Relaxed structures: AlInB2Sb4

Biaxial strain was applied to AlInB2Sb4 in the (110) plane. Positive strain is tensile. The atoms and the rest of the lattice relaxed, so that the only stress is the imposed one.

AlInB2Sb4 (P-4m2), relaxed in PBE:
{"group": "P-4m2", "cell": {"a": 4.067, "c": 24.38}, "sites": [["Al", "2f", 0.5, 0.5, 0.1205], ["B", "1a", 0, 0, 0], ["B", "1d", 0, 0, 0.5], ["B", "2e", 0, 0, 0.2414], ["In", "2f", 0.5, 0.5, 0.3706], ["Sb", "2g", 0, 0.5, 0.0516], ["Sb", "2g", 0, 0.5, 0.2923], ["Sb", "2g", 0, 0.5, 0.5511], ["Sb", "2g", 0, 0.5, 0.8104]]}

AlInB2Sb4 (P-4m2), -2% biaxial strain in the (110) plane, relaxed in PBE:
{"group": "C222", "cell": {"a": 5.637, "b": 5.861, "c": 23.893}, "sites": [["Al", "4j", 0, 0.5, 0.1206], ["B", "2a", 0, 0, 0], ["B", "2d", 0, 0, 0.5], ["B", "4i", 0, 0, 0.2415], ["In", "4j", 0, 0.5, 0.3706], ["Sb", "4k", 0.25, 0.25, 0.1898], ["Sb", "4k", 0.25, 0.25, 0.449], ["Sb", "4k", 0.25, 0.25, 0.7076], ["Sb", "4k", 0.25, 0.25, 0.9485]]}

AlInB2Sb4 (P-4m2), -1% biaxial strain in the (110) plane, relaxed in PBE:
{"group": "C222", "cell": {"a": 5.694, "b": 5.807, "c": 24.137}, "sites": [["Al", "4j", 0, 0.5, 0.1206], ["B", "2a", 0, 0, 0], ["B", "2d", 0, 0, 0.5], ["B", "4i", 0, 0, 0.2415], ["In", "4j", 0, 0.5, 0.3706], ["Sb", "4k", 0.25, 0.25, 0.1897], ["Sb", "4k", 0.25, 0.25, 0.4489], ["Sb", "4k", 0.25, 0.25, 0.7076], ["Sb", "4k", 0.25, 0.25, 0.9484]]}

AlInB2Sb4 (P-4m2), +1% biaxial strain in the (110) plane, relaxed in PBE:
{"group": "C222", "cell": {"a": 5.695, "b": 5.809, "c": 24.625}, "sites": [["Al", "4j", 0, 0.5, 0.3795], ["B", "2a", 0, 0, 0], ["B", "2d", 0, 0, 0.5], ["B", "4i", 0, 0, 0.2587], ["In", "4j", 0, 0.5, 0.1295], ["Sb", "4k", 0.25, 0.25, 0.0511], ["Sb", "4k", 0.25, 0.25, 0.3104], ["Sb", "4k", 0.25, 0.25, 0.5515], ["Sb", "4k", 0.25, 0.25, 0.7922]]}

AlInB2Sb4 (P-4m2), +2% biaxial strain in the (110) plane, relaxed in PBE:
{"group": "C222", "cell": {"a": 5.635, "b": 5.867, "c": 24.868}, "sites": [["Al", "4j", 0, 0.5, 0.3796], ["B", "2a", 0, 0, 0], ["B", "2d", 0, 0, 0.5], ["B", "4i", 0, 0, 0.2589], ["In", "4j", 0, 0.5, 0.1296], ["Sb", "4k", 0.25, 0.25, 0.051], ["Sb", "4k", 0.25, 0.25, 0.3106], ["Sb", "4k", 0.25, 0.25, 0.5515], ["Sb", "4k", 0.25, 0.25, 0.7919]]}

AlInB2Sb4 (P-4m2), +2% biaxial strain in the (110) plane, other dimensions held, relaxed in PBE:
{"group": "C222", "cell": {"a": 5.752, "b": 5.867, "c": 24.868}, "sites": [["Al", "4j", 0, 0.5, 0.3796], ["B", "2a", 0, 0, 0], ["B", "2d", 0, 0, 0.5], ["B", "4i", 0, 0, 0.2588], ["In", "4j", 0, 0.5, 0.1296], ["Sb", "4k", 0.25, 0.25, 0.0511], ["Sb", "4k", 0.25, 0.25, 0.3107], ["Sb", "4k", 0.25, 0.25, 0.5516], ["Sb", "4k", 0.25, 0.25, 0.7921]]}
